Relaxed structures: SnC

Films of SnC with (11-20) faces were cut to different thicknesses. Each has the bulk's composition, and bare surfaces. The in-plane lattice was held at the bulk's, and all atoms relaxed.

The (11-20) surface of SnC (P3m1), 3.5 Å film, relaxed in PBEsol (VASP):
12
Lattice="9.0169 0 0 0 6.1328 0 0 0 14.7699" pbc="T T F"
Sn 5.482 1.395 6.099
Sn 8.454 2.703 6.162
C 3.449 1.204 6.603
C 7.578 4.749 6.568
C 6.563 5.52 6.581
Sn 2.288 2.827 7.229
Sn 2.288 5.893 7.541
C 7.578 1.683 8.202
C 6.563 2.454 8.189
C 3.449 4.271 8.167
Sn 8.454 5.77 8.608
Sn 5.482 4.462 8.671

The (11-20) surface of SnC (P3m1), 5.3 Å film, relaxed in PBEsol (VASP):
18
Lattice="9.0169 0 0 0 6.1328 0 0 0 16.5397" pbc="T T F"
Sn 8.379 2.831 6.221
Sn 5.489 1.157 6.282
Sn 2.412 3.094 6.477
C 3.418 1.228 6.592
C 7.636 4.923 6.683
C 6.358 5.202 6.688
Sn 2.683 0.141 8.27
C 6.374 1.981 8.27
C 7.771 1.982 8.27
Sn 5.292 3.977 8.27
C 3.156 4.155 8.27
Sn 8.782 6.088 8.27
C 3.418 1.228 9.948
C 7.636 4.923 9.857
C 6.358 5.202 9.851
Sn 2.412 3.094 10.063
Sn 5.489 1.157 10.258
Sn 8.379 2.831 10.319

The (11-20) surface of SnC (P3m1), 7.1 Å film, relaxed in PBEsol (VASP):
24
Lattice="9.0169 0 0 0 6.1328 0 0 0 18.3096" pbc="T T F"
Sn 8.359 2.86 6.201
Sn 5.49 1.217 6.275
C 3.382 1.12 6.518
Sn 2.248 2.857 6.78
C 7.689 4.983 6.776
C 6.42 5.276 6.755
Sn 2.591 0.052 8.164
C 3.253 4.13 8.228
Sn 8.757 0.035 8.349
C 6.31 2.033 8.299
C 7.749 2.047 8.273
Sn 5.38 4.055 8.296
Sn 5.38 0.989 10.013
Sn 8.757 3.101 9.961
C 6.31 5.099 10.011
C 7.749 5.113 10.037
C 3.253 1.063 10.081
Sn 2.591 3.118 10.146
C 7.689 1.916 11.534
Sn 2.248 5.923 11.529
C 6.42 2.21 11.555
C 3.382 4.187 11.792
Sn 5.49 4.283 12.035
Sn 8.359 5.927 12.109
